Crystal record: Au6CdAg (Cmmm)

Au6CdAg was built from Au3Ag (I4/mmm) by replacing 50% of the Ag by Li in an ordered pattern, then replacing Li by Cd.

Method
The geometry is from r2SCAN (our DFT code, 500 eV cutoff) under symmetry constraints. Values from PBEsol (our DFT code) and the machine-learned potential PET-MAD-S 1.6 follow a separate relaxation.

Computing times, on virtual CPUs of a shared Intel Xeon server
Method | k-points | One run
r2SCAN (our DFT code) | 8×8×7 | 2.7 min on 2 CPUs
PBEsol (our DFT code) | 8×8×7 | 2.4 min on 1 CPU
MS-B86bl (VASP) | 8×8×7 | not given
r2SCAN+D3(BJ)-ATM (our DFT code) | 8×8×7 | 2.7 min on 1 CPU
HSE06 (our DFT code) | 7×7×6 | 2.4 min on 8 CPUs
HSE12 (our DFT code) | 7×7×6 | 2.6 min on 8 CPUs
PET-MAD-S 1.6 | n/a | under 1 s on 1 CPU
One run is the wall time to compute the 8-atom cell from scratch, at fixed geometry with those k-points, plus any analysis of its bands, orbitals and charges, which differs between methods.

The density of states is a broadened average over interpolated bands, and can be 20% or more from the value at the Fermi level itself.

Structure
The crystal is orthorhombic (Cmmm). Its primitive cell in extended XYZ format, in Å:
8
Lattice="4.1481 2.9147 0 4.1481 -2.9147 0 0 0 -5.867" pbc="T T T"
Cd 0 0 0
Ag 4.148 0 -2.934
Au 4.148 0 0
Au 0 0 -2.934
Au 2.074 1.457 -1.474
Au 2.074 -1.457 -4.393
Au 2.074 -1.457 -1.474
Au 2.074 1.457 -4.393

Properties
Property | Method and value
Formation energy (eV/atom) | r2SCAN gives −0.107, PBEsol gives −0.092, PET-MAD-S 1.6 gives −0.086
Volume per atom (Å³) | r2SCAN gives 17.73, PBEsol gives 17.19, PET-MAD-S 1.6 gives 18.01
Bulk modulus (GPa) | PBEsol gives 154, PET-MAD-S 1.6 gives 107
Density of states at E_F (states/eV per atom) | r2SCAN gives 0.27, PBEsol gives 0.28
Highest phonon at Γ (cm⁻¹) | r2SCAN gives 151, PBEsol gives 160, PET-MAD-S 1.6 gives 142

It has no band gap in r2SCAN. It has none in HSE06 or HSE12 either.

Stability
At 0 K, r2SCAN finds no imaginary vibration at the zone centre.